Relaxed structures: ZnGeO3

Shear strain was applied to ZnGeO3 between [1-100] and [11-20]. The strain is the decrease of the right angle between them, in hundredths of a radian. Only the atoms relaxed in the strained cells.

ZnGeO3 (R3c), +1.8% shear strain between [1-100] and [11-20], relaxed in r2SCAN:
10
Lattice="-1.4254 2.495 -4.3506 2.896 0.0261 -4.3506 -1.4706 -2.521 -4.3506" pbc="T T T"
Ge 0.002 -0.005 -10.136
O 1.621 -0.987 -7.012
O -1.692 -0.929 -7.009
O 0.066 1.915 -7.006
Zn -0.009 0.005 -6.53
O 0.173 -1.506 -4.83
O -1.39 0.582 -4.836
O 1.222 0.924 -4.834
Zn -1.461 -2.515 -4.355
Ge -0.002 -0.005 -3.61

ZnGeO3 (R3c), +1.8% shear strain between [1-100] and [11-20], relaxed in PBEsol:
10
Lattice="-1.429 2.5013 -4.3628 2.9033 0.0261 -4.3628 -1.4743 -2.5274 -4.3628" pbc="T T T"
Ge 0.002 -0.005 -10.159
Zn -2.894 -0.02 -8.718
O 1.613 -0.99 -7.037
O -1.689 -0.92 -7.034
O 0.073 1.909 -7.032
Zn -0.009 0.006 -6.537
O -1.387 0.595 -4.855
O 1.23 0.915 -4.854
O 0.16 -1.51 -4.849
Ge -0.003 -0.005 -3.615

ZnGeO3 (R3c), +3.6% shear strain between [1-100] and [11-20], relaxed in r2SCAN:
10
Lattice="-1.4028 2.4819 -4.3506 2.896 0.0521 -4.3506 -1.4931 -2.5341 -4.3506" pbc="T T T"
Ge 0.004 -0.01 -10.135
O 1.61 -0.973 -7.015
O -1.7 -0.944 -7.009
O 0.081 1.916 -7.003
Zn -0.018 0.011 -6.529
O 0.162 -1.506 -4.827
O -1.383 0.571 -4.84
O 1.231 0.935 -4.836
Zn -1.474 -2.523 -4.354
Ge -0.005 -0.01 -3.609

ZnGeO3 (R3c), +3.6% shear strain between [1-100] and [11-20], relaxed in PBEsol:
10
Lattice="-1.4064 2.4882 -4.3628 2.9033 0.0523 -4.3628 -1.4969 -2.5405 -4.3628" pbc="T T T"
Ge 0.004 -0.01 -10.159
Zn -2.885 -0.041 -8.717
O 1.602 -0.977 -7.04
O -1.697 -0.935 -7.034
O 0.088 1.91 -7.029
Zn -0.017 0.011 -6.535
O -1.38 0.584 -4.858
O 1.239 0.926 -4.855
O 0.148 -1.51 -4.846
Ge -0.005 -0.01 -3.614

ZnGeO3 (R3c), +5.4% shear strain between [1-100] and [11-20], relaxed in r2SCAN:
10
Lattice="-1.3803 2.4689 -4.3506 2.896 0.0782 -4.3506 -1.5157 -2.5471 -4.3506" pbc="T T T"
Ge 0.005 -0.016 -10.135
O -1.709 -0.96 -7.01
O 1.598 -0.959 -7.019
O 0.096 1.916 -7.001
Zn -0.027 0.016 -6.527
O 0.151 -1.505 -4.823
O -1.375 0.56 -4.843
O 1.241 0.946 -4.838
Zn -1.487 -2.53 -4.352
Ge -0.009 -0.015 -3.609

ZnGeO3 (R3c), +5.4% shear strain between [1-100] and [11-20], relaxed in PBEsol:
10
Lattice="-1.3838 2.4751 -4.3628 2.9033 0.0784 -4.3628 -1.5195 -2.5535 -4.3628" pbc="T T T"
Ge 0.006 -0.016 -10.158
Zn -2.876 -0.061 -8.716
O -1.704 -0.951 -7.035
O 1.591 -0.963 -7.044
O 0.104 1.91 -7.028
Zn -0.026 0.017 -6.533
O -1.373 0.573 -4.862
O 1.248 0.937 -4.857
O 0.136 -1.51 -4.843
Ge -0.009 -0.015 -3.614
